Crystal record: Sr4Li3Sn (Pmm2)

Sr4Li3Sn was derived from Sr4Ag3Sn (Pmm2) by replacing Ag by Li.

VASP relaxed the cell in PBEsol, with PBE PAW potentials (Li_sv, Sr_sv, Sn_d), a 520 eV cutoff, Gaussian smearing of 0.1 eV. A copy was also relaxed with the machine-learned potential PET-OMat-S.

Computing times, on virtual CPUs of a shared AMD EPYC server
Method | k-points | One run
PBEsol (VASP) | 8×8×3 | 3.2 min on 2 CPUs
r2SCAN (VASP) | 8×8×3 | 3.9 min on 6 CPUs
PET-OMat-S | n/a | under 1 s on 1 CPU
One run is the wall time to compute the 8-atom cell from scratch, at fixed geometry with those k-points, plus any analysis of its bands, orbitals and charges, which differs between methods.

The density of states is a broadened average over interpolated bands, and can be 20% or more from the value at the Fermi level itself. A review of the runs doubts the density of states from r2SCAN (VASP), as this method may have relaxed the cell to another structure than the given one.

The crystal is orthorhombic (Pmm2). Its primitive cell in POSCAR format:
Sr4Li3Sn
1.0
-4.5841 0 0
0 -4.9577 0
0 0 12.6738
Sr Li Sn
4 3 1
Direct
0 0 0.0025
0 0.5 0.2737
0.5 0 0.4904
0.5 0.5 0.8028
0 0 0.7077
0 0.5 0.5773
0.5 0 0.192
0.5 0.5 0.0738

At 0 K, PET-OMat-S finds no imaginary vibration in a supercell of 32 atoms.

Formation energy (eV/atom): PBEsol gives −0.185, PET-OMat-S gives −0.182
Volume per atom (Å³): PBEsol gives 36.00, PET-OMat-S gives 37.16
Bulk modulus (GPa): PET-OMat-S gives 16
Density of states at E_F (states/eV per atom): PBEsol gives 0.91

It has no band gap in PBEsol, and the states at the Fermi level are mainly Sr d and Sn p.